Relaxed structures: Mg2BeCd3Se6

In Mg2BeCd3Se6, every Mg atom was replaced by Zn, Sn or Pb. Each began in the structure of Mg2BeCd3Se6, and the atoms and the lattice relaxed within its symmetry.

Mg2BeCd3Se6 (P3m1), relaxed in HSE06 (VASP):
{"group": "P3m1", "cell": {"a": 4.18, "c": 20.7}, "sites": [["Be", "1b", "1/3", "2/3", 0.6698], ["Cd", "1a", 0, 0, 0.991], ["Cd", "1b", "1/3", "2/3", 0.168], ["Cd", "1c", "2/3", "1/3", 0.3454], ["Mg", "1a", 0, 0, 0.515], ["Mg", "1c", "2/3", "1/3", 0.8174], ["Se", "1a", 0, 0, 0.1184], ["Se", "1a", 0, 0, 0.6394], ["Se", "1b", "1/3", "2/3", 0.2955], ["Se", "1b", "1/3", "2/3", 0.7761], ["Se", "1c", "2/3", "1/3", 0.473], ["Se", "1c", "2/3", "1/3", 0.941]]}

Zn2BeCd3Se6 (P3m1), relaxed in PBEsol (VASP):
{"group": "P3m1", "cell": {"a": 4.071, "c": 20.322}, "sites": [["Be", "1b", "1/3", "2/3", 0.6682], ["Cd", "1a", 0, 0, 0.9873], ["Cd", "1b", "1/3", "2/3", 0.1691], ["Cd", "1c", "2/3", "1/3", 0.351], ["Se", "1a", 0, 0, 0.1154], ["Se", "1a", 0, 0, 0.6385], ["Se", "1b", "1/3", "2/3", 0.2972], ["Se", "1b", "1/3", "2/3", 0.7767], ["Se", "1c", "2/3", "1/3", 0.4797], ["Se", "1c", "2/3", "1/3", 0.934], ["Zn", "1a", 0, 0, 0.5183], ["Zn", "1c", "2/3", "1/3", 0.8147]]}

Zn2BeCd3Se6 (P3m1), relaxed in r2SCAN (VASP):
{"group": "P3m1", "cell": {"a": 4.096, "c": 20.477}, "sites": [["Be", "1b", "1/3", "2/3", 0.6689], ["Cd", "1a", 0, 0, 0.987], ["Cd", "1b", "1/3", "2/3", 0.1691], ["Cd", "1c", "2/3", "1/3", 0.3513], ["Se", "1a", 0, 0, 0.1151], ["Se", "1a", 0, 0, 0.6382], ["Se", "1b", "1/3", "2/3", 0.2972], ["Se", "1b", "1/3", "2/3", 0.7767], ["Se", "1c", "2/3", "1/3", 0.4799], ["Se", "1c", "2/3", "1/3", 0.9334], ["Zn", "1a", 0, 0, 0.5187], ["Zn", "1c", "2/3", "1/3", 0.8145]]}

Sn2BeCd3Se6 (P3m1), unstable to distortion according to a learned potential, relaxed in PBEsol (VASP):
{"group": "P3m1", "cell": {"a": 4.148, "c": 22.986}, "sites": [["Be", "1b", "1/3", "2/3", 0.669], ["Cd", "1a", 0, 0, 0.0106], ["Cd", "1b", "1/3", "2/3", 0.1687], ["Cd", "1c", "2/3", "1/3", 0.3271], ["Se", "1a", 0, 0, 0.1268], ["Se", "1a", 0, 0, 0.6464], ["Se", "1b", "1/3", "2/3", 0.2852], ["Se", "1b", "1/3", "2/3", 0.7664], ["Se", "1c", "2/3", "1/3", 0.4442], ["Se", "1c", "2/3", "1/3", 0.9666], ["Sn", "1a", 0, 0, 0.5079], ["Sn", "1c", "2/3", "1/3", 0.8311]]}

Sn2BeCd3Se6 (P3m1), unstable to distortion according to a learned potential, relaxed in r2SCAN (VASP):
{"group": "P3m1", "cell": {"a": 4.176, "c": 23.292}, "sites": [["Be", "1b", "1/3", "2/3", 0.6699], ["Cd", "1a", 0, 0, 0.0111], ["Cd", "1b", "1/3", "2/3", 0.1685], ["Cd", "1c", "2/3", "1/3", 0.3262], ["Se", "1a", 0, 0, 0.1275], ["Se", "1a", 0, 0, 0.6467], ["Se", "1b", "1/3", "2/3", 0.2851], ["Se", "1b", "1/3", "2/3", 0.7668], ["Se", "1c", "2/3", "1/3", 0.4434], ["Se", "1c", "2/3", "1/3", 0.968], ["Sn", "1a", 0, 0, 0.5064], ["Sn", "1c", "2/3", "1/3", 0.8305]]}

Pb2BeCd3Se6 (P3m1), unstable to distortion according to a learned potential, relaxed in PBEsol (VASP):
{"group": "P3m1", "cell": {"a": 4.194, "c": 22.907}, "sites": [["Be", "1b", "1/3", "2/3", 0.6691], ["Cd", "1a", 0, 0, 0.0114], ["Cd", "1b", "1/3", "2/3", 0.1683], ["Cd", "1c", "2/3", "1/3", 0.3254], ["Pb", "1a", 0, 0, 0.5076], ["Pb", "1c", "2/3", "1/3", 0.8321], ["Se", "1a", 0, 0, 0.1277], ["Se", "1a", 0, 0, 0.6462], ["Se", "1b", "1/3", "2/3", 0.2849], ["Se", "1b", "1/3", "2/3", 0.7662], ["Se", "1c", "2/3", "1/3", 0.4422], ["Se", "1c", "2/3", "1/3", 0.9686]]}

Pb2BeCd3Se6 (P3m1), unstable to distortion according to a learned potential, relaxed in r2SCAN (VASP):
{"group": "P3m1", "cell": {"a": 4.226, "c": 23.137}, "sites": [["Be", "1b", "1/3", "2/3", 0.67], ["Cd", "1a", 0, 0, 0.0116], ["Cd", "1b", "1/3", "2/3", 0.1682], ["Cd", "1c", "2/3", "1/3", 0.325], ["Pb", "1a", 0, 0, 0.5068], ["Pb", "1c", "2/3", "1/3", 0.8319], ["Se", "1a", 0, 0, 0.128], ["Se", "1a", 0, 0, 0.646], ["Se", "1b", "1/3", "2/3", 0.2849], ["Se", "1b", "1/3", "2/3", 0.7666], ["Se", "1c", "2/3", "1/3", 0.4418], ["Se", "1c", "2/3", "1/3", 0.9692]]}
